Relaxed structures: GaAl

Films of GaAl with (010) faces were cut to different thicknesses. Each has the bulk's composition, and bare surfaces. Indices refer to the conventional cell of the ordered crystal (Cm). On the cubic axes of the simpler crystal in which Al and Ga aren't told apart, (010) is of the type {110}. The in-plane lattice was held at the bulk's, and all atoms relaxed.

GaAl (Cm), relaxed in PBEsol (GPAW):
{"group": "Cm", "cell": {"a": 9.766, "b": 2.925, "c": 7.809, "beta": 114.26}, "sites": [["Al", "2a", 0.1687, 0.5, 0.8364], ["Al", "2a", 0.3294, 0, 0.6648], ["Al", "2a", 0.3367, 0, 0.1683], ["Ga", "2a", 0.1674, 0.5, 0.3316], ["Ga", "2a", 0.4986, 0.5, 0.9946], ["Ga", "2a", 0.4993, 0.5, 0.5042]]}

The (010) surface of GaAl (Cm), 4.5 Å film, relaxed in PBEsol (GPAW):
18
Lattice="9.6785 0.1394 0 -3.1669 7.1376 0 0 0 15.9696" pbc="T T F"
Ga 5.023 0.175 6.448
Ga -1.199 5.866 6.449
Ga 3.178 3.618 6.517
Al 7.621 1.339 6.561
Al 0.615 2.427 6.584
Al 5.884 4.837 6.573
Ga 0.019 0.006 7.985
Al 2.787 1.088 7.985
Ga 5.348 2.474 7.985
Ga -1.56 3.557 7.985
Al 1.056 4.978 7.985
Al 3.784 6.02 7.985
Al 7.621 1.339 9.409
Al 0.615 2.427 9.386
Al 5.884 4.837 9.396
Ga 5.023 0.175 9.522
Ga 3.178 3.618 9.453
Ga -1.199 5.866 9.521

The (010) surface of GaAl (Cm), 5.9 Å film, relaxed in PBEsol (GPAW):
24
Lattice="9.6785 0.1394 0 -3.1669 7.1376 0 0 0 17.4544" pbc="T T F"
Ga 5.047 0.236 6.364
Ga 3.478 3.687 6.353
Ga -1.245 5.89 6.422
Al 0.345 2.287 6.634
Al 7.541 1.336 6.845
Al 6.005 4.859 6.876
Al 2.702 1.226 7.645
Al 1.119 4.815 7.65
Al 3.818 6.034 8.042
Ga 5.444 2.506 8.193
Ga 8.079 3.693 8.214
Ga 6.417 7.233 8.223
Ga 3.161 3.594 9.231
Ga 1.656 7.192 9.241
Ga -0.979 6.005 9.261
Al 0.562 2.396 9.412
Al 7.542 1.316 9.804
Al 5.958 4.864 9.81
Al 2.749 1.22 10.578
Al 1.118 4.835 10.609
Al 3.6 5.926 10.82
Ga 5.177 2.391 11.032
Ga 0.222 0.049 11.102
Ga -1.376 3.735 11.09

The (010) surface of GaAl (Cm), 7.4 Å film, relaxed in PBEsol (GPAW):
30
Lattice="9.6785 0.1394 0 -3.1669 7.1376 0 0 0 18.9392" pbc="T T F"
Ga 4.923 0.092 6.588
Ga 3.19 3.642 6.646
Ga -1.083 5.953 6.551
Al 7.619 1.323 6.697
Al 0.544 2.388 6.71
Al 5.928 4.865 6.68
Al 2.74 1.202 8.021
Ga 5.388 2.471 8.004
Ga -1.589 3.581 8.043
Al 1.079 4.85 8.026
Al 3.809 6.037 8.049
Ga -3.152 7.119 8.058
Ga 4.885 0.086 9.47
Al 7.552 1.313 9.47
Al 0.601 2.417 9.47
Ga 3.186 3.622 9.47
Al 5.897 4.835 9.47
Ga -1.012 5.987 9.47
Al 2.74 1.202 10.918
Ga 5.388 2.471 10.935
Ga -1.589 3.581 10.896
Al 1.079 4.85 10.913
Al 3.809 6.037 10.89
Ga -3.152 7.119 10.881
Al 7.619 1.323 12.242
Al 0.544 2.388 12.229
Ga 3.19 3.642 12.293
Al 5.928 4.865 12.259
Ga 4.923 0.092 12.351
Ga -1.083 5.953 12.388

The (010) surface of GaAl (Cm), 8.9 Å film, relaxed in PBEsol (GPAW):
36
Lattice="9.6785 0.1394 0 -3.1669 7.1376 0 0 0 20.424" pbc="T T F"
Ga 3.225 3.689 6.567
Ga -1.07 5.977 6.622
Ga 1.731 7.181 6.588
Al 7.565 1.303 6.832
Al 0.52 2.351 6.758
Al 5.993 4.906 6.824
Ga 5.369 2.479 7.946
Al 2.732 1.231 7.964
Al 1.078 4.812 7.964
Ga -1.578 3.576 8.081
Al 3.823 6.023 8.075
Ga -3.162 7.135 8.121
Ga 3.223 3.635 9.438
Al 0.57 2.399 9.529
Ga -1.019 5.987 9.514
Ga 1.692 7.203 9.452
Al 7.522 1.316 9.601
Al 5.964 4.858 9.601
Al 2.708 1.219 10.823
Al 1.099 4.815 10.823
Ga 5.403 2.487 10.91
Al 3.825 6.037 10.895
Ga -1.564 3.565 10.972
Ga 6.479 7.274 10.986
Ga 4.845 0.077 12.343
Al 0.567 2.385 12.349
Ga 3.26 3.636 12.303
Al 7.501 1.313 12.46
Al 5.988 4.87 12.46
Ga -1.054 5.978 12.478
Al 2.737 1.267 13.6
Al 1.143 4.803 13.592
Al 3.776 5.989 13.666
Ga 5.352 2.478 13.802
Ga -1.525 3.542 13.836
Ga 9.647 0.19 13.857
